Relaxed structures: Ga2O3

In Ga2O3, every Ga atom was replaced by Al, In or Gd. Each began in the structure of Ga2O3, and the atoms and the lattice relaxed within its symmetry.

Al2O3 (R-3c), held on the lattice of Ga2O3, relaxed in PBE (VASP):
{"group": "R-3c", "cell": {"a": 5.066, "c": 13.644}, "sites": [["Al", "12c", 0, 0, 0.1474], ["O", "18e", 0, 0.3042, 0.25]]}
